Relaxed structures: HgZnSTe

In HgZnSTe, one S atom in 8 (next to 4 Hg) was replaced by N or Cl. All runs used one cell of 32 atoms, in which the atoms and the lattice relaxed.

HgZnSTe (R3m), relaxed in PBE (VASP):
{"group": "R3m", "cell": {"a": 4.289, "c": 42.487}, "sites": [["Hg", "3a", 0, 0, 0.2497], ["Hg", "3a", 0, 0, 0.9969], ["S", "3a", 0, 0, 0.4382], ["S", "3a", 0, 0, 0.9373], ["Te", "3a", 0, 0, 0.1827], ["Te", "3a", 0, 0, 0.6944], ["Zn", "3a", 0, 0, 0.4936], ["Zn", "3a", 0, 0, 0.7572]]}

N substituting for S (next to 4 Hg) in HgZnSTe (R3m), 1 in 8, spin-polarized, relaxed in PBE (VASP):
{"group": "R3m", "cell": {"a": 8.433, "c": 42.515}, "sites": [["Hg", "3a", 0, 0, 0.2513], ["Hg", "3a", 0, 0, 0.986], ["Hg", "9b", 0.0071, 0.5035, 0.9956], ["Hg", "9b", 0.1872, 0.3744, 0.585], ["N", "3a", 0, 0, 0.9355], ["S", "3a", 0, 0, 0.4384], ["S", "9b", 0.1667, 0.3334, 0.772], ["S", "9b", 0.1695, 0.3391, 0.2703], ["Te", "3a", 0, 0, 0.1838], ["Te", "3a", 0, 0, 0.6946], ["Te", "9b", 0.0155, 0.5078, 0.694], ["Te", "9b", 0.1668, 0.3336, 0.5176], ["Zn", "3a", 0, 0, 0.4944], ["Zn", "3a", 0, 0, 0.7575], ["Zn", "9b", 0.0009, 0.5004, 0.7575], ["Zn", "9b", 0.001, 0.5005, 0.4942]]}

Cl substituting for S (next to 4 Hg) in HgZnSTe (R3m), 1 in 8, relaxed in PBE (VASP):
{"group": "R3m", "cell": {"a": 8.645, "c": 42.909}, "sites": [["Cl", "3a", 0, 0, 0.0635], ["Hg", "3a", 0, 0, 0.7518], ["Hg", "3a", 0, 0, 0.9822], ["Hg", "9b", 0.015, 0.5075, 0.0045], ["Hg", "9b", 0.1798, 0.3597, 0.0863], ["S", "3a", 0, 0, 0.5608], ["S", "9b", 0.1669, 0.3339, 0.8957], ["S", "9b", 0.1679, 0.3359, 0.3966], ["Te", "3a", 0, 0, 0.3045], ["Te", "3a", 0, 0, 0.8184], ["Te", "9b", 0.0026, 0.5013, 0.8186], ["Te", "9b", 0.0242, 0.5121, 0.3051], ["Zn", "3a", 0, 0, 0.2415], ["Zn", "3a", 0, 0, 0.5062], ["Zn", "9b", 0.0026, 0.5013, 0.5076], ["Zn", "9b", 0.0049, 0.5025, 0.2427]]}
